Relaxed structures: RuCd2C6N6

The amount of As in RuCd2C6N6 was varied, by putting it in place of one N atom in cells of 45 and 15 atoms. In each cell the atoms and the lattice relaxed.

RuCd2C6N6 (P-31m), relaxed in r2SCAN+SOC (our DFT code):
{"group": "P-31m", "cell": {"a": 6.352, "c": 6.624}, "sites": [["C", "6k", 0, 0.2495, 0.3156], ["Cd", "2c", "1/3", "2/3", 0], ["N", "6k", 0, 0.3848, 0.195], ["Ru", "1b", 0, 0, 0.5]]}

RuCd2C6N6 (P-31m), relaxed in r2SCAN50 (our DFT code):
{"group": "P-31m", "cell": {"a": 6.346, "c": 6.556}, "sites": [["C", "6k", 0, 0.2504, 0.3145], ["Cd", "2c", "1/3", "2/3", 0], ["N", "6k", 0, 0.3847, 0.1958], ["Ru", "1b", 0, 0, 0.5]]}

RuCd2C6N6 (P-31m), relaxed in optB88-vdW (CP2K):
{"group": "P-31m", "cell": {"a": 6.433, "c": 6.597}, "sites": [["C", "6k", 0, 0.2493, 0.3166], ["Cd", "2c", "1/3", "2/3", 0], ["N", "6k", 0, 0.3878, 0.1981], ["Ru", "1b", 0, 0, 0.5]]}

As substituting for N in RuCd2C6N6 (P-31m), 5.56% As, relaxed in HSE06 (our DFT code):
45
Lattice="6.6294 0 6.6079 -3.2514 5.6027 6.5464 -3.2514 -5.6027 6.5464" pbc="T T T"
C -0.783 -1.375 2.039
C -0.783 1.375 2.039
C 1.563 0 2.311
Ru -0.036 0 3.302
C -1.739 0 4.48
C 0.725 -1.377 4.557
C 0.725 1.377 4.557
N -2.082 -3.405 5.257
N 1.175 -2.122 5.335
N 4.159 0 5.32
N 1.175 2.122 5.335
N -2.082 3.405 5.257
Cd -0.104 -3.641 6.443
Cd -0.104 3.641 6.443
N -1.271 -2.013 7.771
N 2.523 0 7.833
N -1.271 2.013 7.771
C -0.776 -1.335 8.584
C 1.655 0 8.616
C -0.776 1.335 8.584
Ru 0.051 0 9.828
C -1.594 0 10.99
C 0.84 -1.383 11.056
C 0.84 1.383 11.056
N -2.539 0 11.678
N 1.276 -2.138 11.836
N 3.999 0 11.837
N 1.276 2.138 11.836
Cd 0.112 -3.767 13.103
Cd 3.3 -1.849 13.149
Cd 3.3 1.849 13.149
Cd 0.112 3.767 13.103
N 2.211 -3.49 14.378
N -0.826 -2.256 14.448
N 2.595 0 14.448
N -0.826 2.256 14.448
N 2.211 3.49 14.378
As -3.326 0 14.813
C -0.52 -1.443 15.22
C -0.52 1.443 15.22
C 1.752 0 15.256
Ru 0.158 0 16.46
C -1.461 0 17.643
C 0.896 -1.397 17.659
C 0.896 1.397 17.659

As substituting for N in RuCd2C6N6 (P-31m), 5.56% As, relaxed in PBEsol (our DFT code):
45
Lattice="6.4856 0 6.623 -3.2066 5.5265 6.5884 -3.2066 -5.5265 6.5884" pbc="T T T"
C -0.8 -1.359 2.061
C -0.8 1.359 2.061
C 1.529 0 2.315
Ru -0.069 0 3.327
C -1.733 0 4.509
C 0.697 -1.355 4.572
C 0.697 1.355 4.572
N -2.04 -3.355 5.303
N 4.04 0 5.331
N -2.04 3.355 5.303
N 1.167 -2.095 5.363
N 1.167 2.095 5.363
Cd -0.082 -3.594 6.492
Cd -0.082 3.594 6.492
Cd 3.277 -1.807 6.571
Cd 3.277 1.807 6.571
N -1.256 -2.005 7.8
N -1.256 2.005 7.8
N 2.471 0 7.857
C -0.778 -1.321 8.636
C -0.778 1.321 8.636
C 1.609 0 8.665
Ru 0.028 0 9.883
C 0.802 -1.367 11.109
C -1.591 0 11.055
C 0.802 1.367 11.109
N -2.527 0 11.777
N 1.233 -2.124 11.907
N 3.867 0 11.908
N 1.233 2.124 11.907
Cd 3.211 -1.83 13.208
Cd 3.211 1.83 13.208
N 2.106 -3.431 14.432
N 2.106 3.431 14.432
N -0.893 -2.229 14.497
N 2.532 0 14.507
N -0.893 2.229 14.497
As -3.266 0 14.897
C -0.566 -1.425 15.29
C 1.684 0 15.329
C -0.566 1.425 15.29
Ru 0.105 0 16.531
C 0.837 -1.378 17.737
C -1.494 0 17.715
C 0.837 1.378 17.737

As substituting for N in RuCd2C6N6 (P-31m), 5.56% As, relaxed in r2SCAN (our DFT code):
45
Lattice="6.5026 0 6.5901 -3.2612 5.5605 6.6008 -3.2612 -5.5605 6.6008" pbc="T T T"
C -0.878 -1.385 2.08
C -0.878 1.385 2.08
C 1.447 0 2.324
Ru -0.149 0 3.338
C -1.83 0 4.529
C 0.661 -1.364 4.567
C 0.661 1.364 4.567
N -2.04 -3.383 5.299
N 1.181 -2.092 5.326
N 4.092 0 5.309
N 1.181 2.092 5.326
N -2.04 3.383 5.299
Cd -0.045 -3.613 6.512
Cd -0.045 3.613 6.512
N -1.288 -2.029 7.812
N 2.45 0 7.839
N -1.288 2.029 7.812
C -0.814 -1.34 8.636
C 1.596 0 8.646
C -0.814 1.34 8.636
Ru 0.002 0 9.877
C 0.784 -1.39 11.094
C -1.622 0 11.072
C 0.784 1.39 11.094
N -2.538 0 11.808
N 1.209 -2.158 11.875
N 3.788 0 11.885
N 1.209 2.158 11.875
Cd 0.008 -3.737 13.145
Cd 0.008 3.737 13.145
Cd 3.189 -1.856 13.196
Cd 3.189 1.856 13.196
N 2.014 -3.423 14.445
N 2.014 3.423 14.445
N -1.032 -2.202 14.466
N 2.511 0 14.518
N -1.032 2.202 14.466
As -3.466 0 14.95
C -0.664 -1.423 15.26
C 1.647 0 15.312
C -0.664 1.423 15.26
Ru 0.044 0 16.507
C 0.794 -1.391 17.719
C -1.563 0 17.716
C 0.794 1.391 17.719

As substituting for N in RuCd2C6N6 (P-31m), 5.56% As, relaxed in r2SCAN+SOC (our DFT code):
45
Lattice="6.503 0 6.5906 -3.2604 5.56 6.6004 -3.2604 -5.56 6.6004" pbc="T T T"
C -0.877 -1.385 2.08
C -0.877 1.385 2.08
C 1.448 0 2.324
Ru -0.148 0 3.338
C -1.829 0 4.529
C 0.662 -1.364 4.568
C 0.662 1.364 4.568
N -2.04 -3.382 5.299
N 1.182 -2.092 5.326
N 4.09 0 5.309
N 1.182 2.092 5.326
N -2.04 3.382 5.299
Cd -0.045 -3.612 6.511
Cd -0.045 3.612 6.511
N -1.287 -2.028 7.811
N 2.452 0 7.84
N -1.287 2.028 7.811
C -0.813 -1.34 8.635
C 1.598 0 8.646
C -0.813 1.34 8.635
Ru 0.004 0 9.876
C 0.785 -1.39 11.094
C -1.621 0 11.071
C 0.785 1.39 11.094
N -2.538 0 11.805
N 1.21 -2.158 11.875
N 3.789 0 11.885
N 1.21 2.158 11.875
Cd 0.009 -3.737 13.145
Cd 0.009 3.737 13.145
Cd 3.189 -1.856 13.197
Cd 3.189 1.856 13.197
N 2.016 -3.423 14.445
N 2.016 3.423 14.445
N -1.031 -2.203 14.467
N 2.511 0 14.517
N -1.031 2.203 14.467
As -3.464 0 14.947
C -0.663 -1.424 15.26
C 1.648 0 15.312
C -0.663 1.424 15.26
Ru 0.045 0 16.507
C 0.795 -1.391 17.719
C -1.563 0 17.716
C 0.795 1.391 17.719

As substituting for N in RuCd2C6N6 (P-31m), 5.56% As, relaxed in r2SCAN50 (our DFT code):
45
Lattice="6.49 0 6.5219 -3.2539 5.5563 6.5323 -3.2539 -5.5563 6.5323" pbc="T T T"
C -0.872 -1.386 2.05
C -0.872 1.386 2.05
C 1.452 0 2.303
Ru -0.15 0 3.305
C 0.665 -1.364 4.527
C -1.828 0 4.485
C 0.665 1.364 4.527
N -2.031 -3.384 5.234
N -2.031 3.384 5.234
N 1.181 -2.084 5.267
N 4.09 0 5.259
N 1.181 2.084 5.267
Cd -0.049 -3.597 6.435
Cd -0.049 3.597 6.435
N -1.283 -2.026 7.732
N -1.283 2.026 7.732
N 2.445 0 7.771
C -0.817 -1.344 8.538
C -0.817 1.344 8.538
C 1.596 0 8.553
Ru -0.004 0 9.776
C 0.782 -1.394 10.988
C -1.63 0 10.971
C 0.782 1.394 10.988
N 1.201 -2.156 11.747
N -2.531 0 11.694
N 1.201 2.156 11.747
N 3.784 0 11.752
Cd 0.012 -3.735 13.016
Cd 0.012 3.735 13.016
Cd 3.181 -1.852 13.055
Cd 3.181 1.852 13.055
N 2.024 -3.422 14.298
N -1.029 -2.2 14.321
N -1.029 2.2 14.321
N 2.024 3.422 14.298
N 2.504 0 14.368
As -3.471 0 14.804
C -0.669 -1.426 15.093
C 1.648 0 15.142
C -0.669 1.426 15.093
Ru 0.044 0 16.333
C 0.8 -1.395 17.538
C -1.563 0 17.545
C 0.8 1.395 17.538

As substituting for N in RuCd2C6N6 (P-31m), 16.7% As, relaxed in HSE06 (our DFT code):
15
Lattice="7.4273 -0.737 0.1799 -4.3529 6.551 0.4804 0.2416 0.6334 6.5706" pbc="T T T"
Cd -1.289 4.56 0.415
Cd 2.359 2.267 0.463
N -0.893 2.679 1.436
As 3.455 0.087 1.629
N 2.213 3.929 1.82
C -0.525 1.791 2.082
C 1.84 0.216 2.289
C 2.568 4.713 2.593
Ru -4.131 6.828 3.702
C 0.937 1.633 4.55
C 1.491 5.932 4.961
C 4.036 4.741 5.149
N 1.407 2.333 5.343
N 0.527 5.719 5.564
N 4.49 4.049 5.979

As substituting for N in RuCd2C6N6 (P-31m), 16.7% As, relaxed in PBEsol (our DFT code):
15
Lattice="7.3015 -0.7363 0.1839 -4.2856 6.4793 0.4813 0.2416 0.6317 6.5455" pbc="T T T"
Cd -1.292 4.541 0.43
Cd 2.34 2.203 0.486
N -0.918 2.674 1.432
As 3.491 0.073 1.626
N 2.137 3.863 1.811
C -0.521 1.782 2.077
C 1.856 0.212 2.265
C 2.511 4.655 2.586
Ru -4.061 6.757 3.679
C 0.929 1.615 4.532
C 1.456 5.866 4.921
C 3.956 4.691 5.135
N 1.39 2.309 5.351
N 0.478 5.657 5.523
N 4.395 4 5.993

As substituting for N in RuCd2C6N6 (P-31m), 16.7% As, relaxed in r2SCAN (our DFT code):
15
Lattice="7.3285 -0.6928 0.185 -4.2617 6.4921 0.4878 0.2469 0.6402 6.5941" pbc="T T T"
Cd -1.275 4.576 0.446
Cd 2.324 2.259 0.48
N -0.859 2.678 1.432
As 3.487 0.111 1.641
N 2.173 3.93 1.83
C -0.494 1.788 2.084
C 1.865 0.216 2.3
C 2.558 4.702 2.608
Ru -4.023 6.764 3.713
C 0.942 1.631 4.564
C 1.491 5.92 4.975
C 4.016 4.717 5.179
N 1.393 2.338 5.367
N 0.52 5.701 5.573
N 4.442 4.026 6.031

As substituting for N in RuCd2C6N6 (P-31m), 16.7% As, relaxed in r2SCAN+SOC (our DFT code):
15
Lattice="7.3212 -0.6899 0.1818 -4.2555 6.488 0.4901 0.2439 0.6402 6.5974" pbc="T T T"
Cd -1.272 4.574 0.447
Cd 2.319 2.261 0.48
N -0.854 2.675 1.427
As 3.483 0.114 1.639
N 2.168 3.932 1.829
C -0.492 1.787 2.084
C 1.862 0.216 2.302
C 2.554 4.701 2.61
Ru -4.018 6.759 3.718
C 0.943 1.629 4.565
C 1.489 5.919 4.977
C 4.011 4.716 5.182
N 1.395 2.337 5.368
N 0.519 5.7 5.576
N 4.435 4.025 6.035

As substituting for N in RuCd2C6N6 (P-31m), 16.7% As, relaxed in r2SCAN50 (our DFT code):
15
Lattice="7.3013 -0.6893 0.2326 -4.2424 6.4619 0.4789 0.2917 0.6626 6.5446" pbc="T T T"
Cd -1.302 4.537 0.426
Cd 2.221 2.28 0.511
N -0.802 2.68 1.421
As 3.489 0.122 1.637
N 2.204 3.928 1.866
C -0.459 1.797 2.066
C 1.901 0.228 2.278
C 2.578 4.693 2.63
Ru -3.986 6.745 3.686
C 0.974 1.628 4.541
C 1.524 5.915 4.98
C 4.032 4.695 5.187
N 1.425 2.313 5.338
N 0.566 5.712 5.57
N 4.453 4.014 6.023

As substituting for N in RuCd2C6N6 (P-31m), 16.7% As, relaxed in optB88-vdW (CP2K):
15
Lattice="7.3013 -0.5585 0.2283 -4.1348 6.3622 0.3793 0.2866 0.5497 6.5987" pbc="T T T"
Cd 2.46 2.199 0.443
Cd -1.189 4.537 0.392
N -0.865 2.596 1.39
N 2.176 3.949 1.747
As 3.596 0.133 1.759
C -0.475 1.733 2.083
C 1.911 0.19 2.336
C 2.64 4.676 2.545
Ru -3.877 6.583 3.618
C 0.966 1.591 4.571
C 1.601 5.894 4.908
C 4.13 4.642 5.117
N 1.421 2.335 5.358
N 0.587 5.687 5.46
N 4.564 3.921 5.957
